Computed properties of ScSeS (P-1)

The starting structure is a calculated one from the Alexandria database (agm002131197).

Method
Structure relaxed by r2SCAN in our DFT code. Relaxed separately: the hybrid HSE06 (our DFT code), PBEsol (our DFT code) and the machine-learned potential SevenNet-l3i5.

Computing times, on virtual CPUs of a shared AMD EPYC server
Method | k-points | One run
r2SCAN (our DFT code) | 6×5×4 | 41 s on 1 CPU
r2SCAN (GPAW) | 6×5×4 | not given
PBEsol (our DFT code) | 6×5×4 | 28 s on 1 CPU
r2SCAN (our DFT code, second run) | 6×5×4 | 22 s on 1 CPU
mTASK (VASP) | 6×5×4 | not given
HSE06 (our DFT code) | 4×3×3 | 55 s on 1 CPU
SevenNet-l3i5 | n/a | under 1 s on 1 CPU
One run is the wall time to compute the 6-atom cell from scratch, at fixed geometry with those k-points, plus any analysis of its bands, orbitals and charges, which differs between methods. Semilocal runs correct the energies, forces and stresses of HSE06 (our DFT code) for a coarse k-mesh, and a single run's time leaves them out.

The formation energy's elemental references include the S8 molecule. The HSE06 k-mesh is coarse, which can put its gap about 0.1 eV off. A review of the runs doubts the band gap, harmonic-mean electron mass and harmonic-mean hole mass from PBEsol (our DFT code), as the k-mesh, or the interpolation on it, may be too coarse.

Structure
The crystal is triclinic (P-1). Its primitive cell in extended XYZ format, in Å:
6
Lattice="3.8899 0.0093 0.0095 0.2161 5.1425 -0.0099 1.5226 2.2821 6.4145" pbc="T T T"
S 1.066 3.874 0.482
S 4.563 3.559 5.932
Sc 1.118 1.309 1.152
Sc 4.51 6.124 5.262
Se 2.515 5.169 3.357
Se 3.114 2.265 3.057

Sc has 4 S at 2.52 to 2.67 and 3 Se at 2.82 to 2.92 Å.

Properties
Band gap (eV): r2SCAN gives 1.22, HSE06 gives 2.00, PBEsol gives 0.24
Formation energy (eV/atom): r2SCAN gives −1.728, HSE06 gives −1.686, PBEsol gives −1.557, SevenNet-l3i5 gives −1.479
Volume per atom (Å³): r2SCAN gives 21.39, HSE06 gives 21.41, PBEsol gives 20.14, SevenNet-l3i5 gives 22.06
Bulk modulus (GPa): r2SCAN gives 54, PBEsol gives 57, SevenNet-l3i5 gives 40
Harmonic-mean electron mass (m_e): r2SCAN gives 0.373
Harmonic-mean hole mass (m_e): r2SCAN gives 0.33
Shear modulus (GPa): r2SCAN gives 33, PBEsol gives 36, SevenNet-l3i5 gives 18

In r2SCAN the gap is indirect; the valence edge is mainly Se p; the conduction edge is mainly Se p and Sc d.

Stability
At 0 K, PBEsol finds no imaginary vibration at the zone centre.